Relaxed structures: GaAl4P4Sb

In GaAl4P4Sb, every Sb atom was replaced by As or Bi. Each began in the structure of GaAl4P4Sb, and the atoms and the lattice relaxed within its symmetry.

GaAl4P4Sb (R3m), relaxed in r2SCAN+SOC (our DFT code):
{"group": "R3m", "cell": {"a": 3.962, "c": 48.756}, "sites": [["Al", "3a", 0, 0, 0.1999], ["Al", "3a", 0, 0, 0.4053], ["Al", "3a", 0, 0, 0.5973], ["Al", "3a", 0, 0, 0.9945], ["Ga", "3a", 0, 0, 0.8024], ["P", "3a", 0, 0, 0.1513], ["P", "3a", 0, 0, 0.5486], ["P", "3a", 0, 0, 0.7538], ["P", "3a", 0, 0, 0.946], ["Sb", "3a", 0, 0, 0.3509]]}

GaAl4P4Sb (R3m), relaxed in LDA (CP2K):
{"group": "R3m", "cell": {"a": 3.923, "c": 48.27}, "sites": [["Al", "3a", 0, 0, 0.0054], ["Al", "3a", 0, 0, 0.4027], ["Al", "3a", 0, 0, 0.5947], ["Al", "3a", 0, 0, 0.8001], ["Ga", "3a", 0, 0, 0.1975], ["P", "3a", 0, 0, 0.054], ["P", "3a", 0, 0, 0.2463], ["P", "3a", 0, 0, 0.4514], ["P", "3a", 0, 0, 0.8487], ["Sb", "3a", 0, 0, 0.6491]]}

GaAl4P4As (R3m), relaxed in r2SCAN+SOC (our DFT code):
{"group": "R3m", "cell": {"a": 3.898, "c": 47.754}, "sites": [["Al", "3a", 0, 0, 0.1999], ["Al", "3a", 0, 0, 0.4016], ["Al", "3a", 0, 0, 0.5992], ["Al", "3a", 0, 0, 0.9985], ["As", "3a", 0, 0, 0.3503], ["Ga", "3a", 0, 0, 0.8007], ["P", "3a", 0, 0, 0.1503], ["P", "3a", 0, 0, 0.5495], ["P", "3a", 0, 0, 0.7511], ["P", "3a", 0, 0, 0.9489]]}
